Relaxed structures: NaCoF3

Films of NaCoF3 with (100) faces were cut to different thicknesses. Each has the bulk's composition, and bare surfaces. The in-plane lattice was held at the bulk's, and all atoms relaxed.

NaCoF3 (Pnma), spin-polarized, not the ground state, relaxed in HSE06:
{"group": "Pnma", "cell": {"a": 5.613, "b": 7.816, "c": 5.444}, "sites": [["Co", "4a", 0, 0, 0], ["F", "4c", 0.0383, 0.75, 0.1076], ["F", "8d", 0.2002, 0.5567, 0.697], ["Na", "4c", 0.0531, 0.25, 0.4843]]}

NaCoF3 (Pnma), spin-polarized, not the ground state, relaxed in PBEsol:
{"group": "Pnma", "cell": {"a": 5.58, "b": 7.727, "c": 5.365}, "sites": [["Co", "4a", 0, 0, 0], ["F", "4c", 0.0359, 0.75, 0.1057], ["F", "8d", 0.1999, 0.5553, 0.6981], ["Na", "4c", 0.0573, 0.25, 0.4827]]}

NaCoF3 (Pnma), spin-polarized, not the ground state, relaxed in r2SCAN:
{"group": "Pnma", "cell": {"a": 5.584, "b": 7.738, "c": 5.387}, "sites": [["Co", "4a", 0, 0, 0], ["F", "4c", 0.0383, 0.75, 0.1114], ["F", "8d", 0.1985, 0.5582, 0.6946], ["Na", "4c", 0.0595, 0.25, 0.4817]]}

The (100) surface of NaCoF3 (Pnma), 5.6 Å film, spin-polarized, not the ground state, relaxed in HSE06:
20
Lattice="7.8162 0 0 0 5.4432 0 0 0 18.0215" pbc="T T F"
F 3.999 4.354 6.664
F 7.725 4.354 6.664
Na 1.954 5.229 7.176
Na 5.862 0.039 7.42
F 5.862 2.303 7.425
Co 3.977 2.854 7.84
Co 7.747 2.854 7.84
F 1.954 3.216 8.184
F 0.383 1.008 8.381
F 3.525 1.008 8.381
F 4.291 3.729 9.64
F 7.433 3.729 9.64
F 5.862 0.494 9.837
Co 0.069 0.132 10.181
Co 3.839 0.132 10.181
Na 1.954 2.76 10.601
F 1.954 5.024 10.597
Na 5.862 2.507 10.845
F 0.091 1.632 11.357
F 3.817 1.632 11.357

The (100) surface of NaCoF3 (Pnma), 5.6 Å film, spin-polarized, not the ground state, relaxed in PBEsol:
20
Lattice="7.7274 0 0 0 5.3647 0 0 0 18.0215" pbc="T T F"
F 3.947 4.291 6.654
F 7.644 4.291 6.654
Na 1.932 5.189 7.204
F 5.796 2.284 7.396
Na 5.796 0.017 7.497
Co 3.93 2.809 7.81
Co 7.661 2.809 7.81
F 1.932 3.157 8.179
F 0.34 0.988 8.404
F 3.523 0.988 8.404
F 4.204 3.671 9.617
F 7.387 3.671 9.617
F 5.796 0.475 9.843
Co 0.066 0.126 10.212
Co 3.797 0.126 10.212
Na 1.932 2.7 10.524
F 1.932 4.966 10.625
Na 5.796 2.506 10.818
F 0.084 1.609 11.367
F 3.78 1.609 11.367

The (100) surface of NaCoF3 (Pnma), 5.6 Å film, spin-polarized, not the ground state, relaxed in r2SCAN:
20
Lattice="7.738 0 0 0 5.3877 0 0 0 18.0215" pbc="T T F"
F 3.959 4.316 6.669
F 7.648 4.316 6.669
Na 1.935 5.193 7.179
F 5.804 2.272 7.4
Na 5.804 0.023 7.479
Co 3.937 2.819 7.83
Co 7.67 2.819 7.83
F 1.935 3.203 8.214
F 0.384 0.989 8.389
F 3.485 0.989 8.389
F 4.253 3.682 9.632
F 7.354 3.682 9.632
F 5.804 0.509 9.807
Co 0.068 0.125 10.191
Co 3.801 0.125 10.191
Na 1.935 2.717 10.543
F 1.935 4.966 10.621
Na 5.804 2.499 10.842
F 0.09 1.622 11.353
F 3.779 1.622 11.353

The (100) surface of NaCoF3 (Pnma), 8.4 Å film, spin-polarized, not the ground state, relaxed in HSE06:
30
Lattice="7.8162 0 0 0 5.4432 0 0 0 20.8114" pbc="T T F"
F 4.022 4.313 6.629
F 7.702 4.313 6.629
F 5.862 2.135 7.314
Na 1.954 5.192 7.369
Na 5.862 5.348 7.429
Co 3.991 2.735 7.696
Co 7.734 2.735 7.696
F 1.954 2.991 7.859
F 0.302 0.97 8.564
F 3.606 0.97 8.564
F 4.286 3.703 9.439
F 7.438 3.703 9.439
Na 1.954 2.696 10.093
F 5.862 0.513 10.309
Co 0 0 10.406
Co 3.908 0 10.406
F 1.954 4.93 10.502
Na 5.862 2.748 10.719
F 0.378 1.74 11.372
F 3.53 1.74 11.372
F 4.21 4.473 12.248
F 7.515 4.473 12.248
F 5.862 2.452 12.953
Co 0.083 2.708 13.115
Co 3.825 2.708 13.115
Na 1.954 0.095 13.382
Na 5.862 0.252 13.443
F 1.954 3.309 13.498
F 0.114 1.13 14.183
F 3.794 1.13 14.183

The (100) surface of NaCoF3 (Pnma), 8.4 Å film, spin-polarized, not the ground state, relaxed in PBEsol:
30
Lattice="7.7274 0 0 0 5.3647 0 0 0 20.8114" pbc="T T F"
F 3.995 4.251 6.648
F 7.596 4.251 6.648
F 5.796 2.114 7.342
Na 1.932 5.158 7.331
Co 3.942 2.693 7.694
Co 7.649 2.693 7.694
Na 5.796 5.246 7.652
F 1.932 2.981 7.874
F 0.311 0.966 8.582
F 3.553 0.966 8.582
F 4.239 3.671 9.433
F 7.352 3.671 9.433
Na 1.932 2.638 10.081
F 5.796 0.512 10.208
Co 0 0 10.406
Co 3.864 0 10.406
F 1.932 4.853 10.604
Na 5.796 2.726 10.731
F 0.375 1.694 11.378
F 3.488 1.694 11.378
F 4.174 4.398 12.229
F 7.417 4.398 12.229
F 5.796 2.384 12.938
Co 0.079 2.672 13.117
Co 3.785 2.672 13.117
Na 1.932 0.119 13.159
Na 5.796 0.206 13.481
F 1.932 3.251 13.469
F 0.131 1.114 14.164
F 3.732 1.114 14.164

The (100) surface of NaCoF3 (Pnma), 8.4 Å film, spin-polarized, not the ground state, relaxed in r2SCAN:
30
Lattice="7.738 0 0 0 5.3877 0 0 0 20.8114" pbc="T T F"
F 4.012 4.28 6.665
F 7.595 4.28 6.665
Na 1.935 5.162 7.324
F 5.804 2.084 7.354
Co 3.947 2.694 7.696
Co 7.66 2.694 7.696
Na 5.804 5.26 7.667
F 1.935 3.001 7.872
F 0.352 0.955 8.587
F 3.517 0.955 8.587
F 4.241 3.664 9.443
F 7.366 3.664 9.443
Na 1.935 2.65 10.071
F 5.804 0.532 10.193
Co 0 0 10.406
Co 3.869 0 10.406
F 1.935 4.856 10.618
Na 5.804 2.738 10.741
F 0.372 1.724 11.368
F 3.497 1.724 11.368
F 4.221 4.432 12.225
F 7.386 4.432 12.225
F 5.804 2.387 12.939
Na 1.935 0.128 13.144
Co 0.078 2.694 13.115
Co 3.791 2.694 13.115
Na 5.804 0.226 13.487
F 1.935 3.304 13.457
F 0.143 1.107 14.146
F 3.726 1.107 14.146

The (100) surface of NaCoF3 (Pnma), 11.2 Å film, spin-polarized, not the ground state, relaxed in HSE06:
40
Lattice="7.8162 0 0 0 5.4432 0 0 0 23.6014" pbc="T T F"
F 3.997 4.33 6.603
F 7.728 4.33 6.603
F 5.862 2.184 7.275
Na 5.862 5.386 7.286
Na 1.954 5.215 7.366
Co 3.99 2.772 7.71
Co 7.735 2.772 7.71
F 1.954 3.054 7.957
F 0.3 0.994 8.528
F 3.609 0.994 8.528
F 4.297 3.743 9.437
F 7.427 3.743 9.437
Na 1.954 2.783 10.218
F 5.862 0.65 10.261
Co 3.943 0.07 10.354
Co 7.781 0.07 10.354
F 1.954 5.026 10.501
Na 5.862 2.867 10.83
F 0.402 1.725 11.484
F 3.507 1.725 11.484
F 4.31 4.446 12.117
F 7.415 4.446 12.117
Na 1.954 0.146 12.772
F 5.862 2.304 13.1
Co 0.035 2.792 13.248
Co 3.873 2.792 13.248
F 1.954 3.371 13.34
Na 5.862 0.061 13.383
F 0.389 1.021 14.165
F 3.519 1.021 14.165
F 4.208 3.716 15.073
F 7.517 3.716 15.073
F 5.862 0.332 15.645
Co 0.082 0.05 15.892
Co 3.826 0.05 15.892
Na 5.862 2.493 16.236
Na 1.954 2.665 16.315
F 1.954 4.906 16.327
F 0.089 1.608 16.998
F 3.819 1.608 16.998

The (100) surface of NaCoF3 (Pnma), 11.2 Å film, spin-polarized, not the ground state, relaxed in PBEsol:
40
Lattice="7.7274 0 0 0 5.3647 0 0 0 23.6014" pbc="T T F"
F 3.978 4.301 6.644
F 7.613 4.301 6.644
F 5.796 2.174 7.304
Na 1.932 5.199 7.357
Na 5.796 5.305 7.598
Co 3.944 2.745 7.695
Co 7.648 2.745 7.695
F 1.932 3.028 7.924
F 0.297 1.016 8.575
F 3.566 1.016 8.575
F 4.263 3.701 9.43
F 7.328 3.701 9.43
F 5.796 0.608 10.18
Na 1.932 2.667 10.151
Co 3.887 0.048 10.368
Co 7.704 0.048 10.368
F 1.932 4.9 10.524
Na 5.796 2.799 10.824
F 0.405 1.671 11.482
F 3.459 1.671 11.482
F 4.269 4.353 12.12
F 7.322 4.353 12.12
Na 1.932 0.116 12.778
F 5.796 2.217 13.078
Co 0.023 2.731 13.234
Co 3.84 2.731 13.234
F 1.932 3.29 13.421
Na 5.796 5.35 13.451
F 0.399 1.018 14.172
F 3.465 1.018 14.172
F 4.161 3.699 15.027
F 7.43 3.699 15.027
F 5.796 0.346 15.678
Co 0.08 0.063 15.906
Co 3.784 0.063 15.906
Na 1.932 2.623 16.003
Na 5.796 2.517 16.245
F 1.932 4.857 16.298
F 0.114 1.619 16.958
F 3.75 1.619 16.958

The (100) surface of NaCoF3 (Pnma), 11.2 Å film, spin-polarized, not the ground state, relaxed in r2SCAN:
40
Lattice="7.738 0 0 0 5.3877 0 0 0 23.6014" pbc="T T F"
F 3.999 4.322 6.655
F 7.608 4.322 6.655
F 5.804 2.132 7.321
Na 1.935 5.198 7.327
Na 5.804 5.306 7.649
Co 3.951 2.741 7.692
Co 7.656 2.741 7.692
F 1.935 3.057 7.93
F 0.344 0.995 8.566
F 3.525 0.995 8.566
F 4.272 3.709 9.432
F 7.335 3.709 9.432
Na 1.935 2.694 10.135
F 5.804 0.639 10.153
Co 3.892 0.063 10.367
Co 7.715 0.063 10.367
F 1.935 4.935 10.54
Na 5.804 2.834 10.842
F 0.413 1.711 11.486
F 3.456 1.711 11.486
F 4.282 4.405 12.116
F 7.325 4.405 12.116
Na 1.935 0.14 12.759
F 5.804 2.241 13.062
Co 0.023 2.757 13.234
Co 3.846 2.757 13.234
F 1.935 3.333 13.448
Na 5.804 0 13.466
F 0.403 1.015 14.17
F 3.466 1.015 14.17
F 4.213 3.689 15.036
F 7.394 3.689 15.036
F 5.804 0.363 15.671
Co 0.082 0.047 15.909
Co 3.787 0.047 15.909
Na 1.935 2.612 15.953
Na 5.804 2.504 16.274
F 1.935 4.826 16.281
F 0.13 1.628 16.946
F 3.739 1.628 16.946
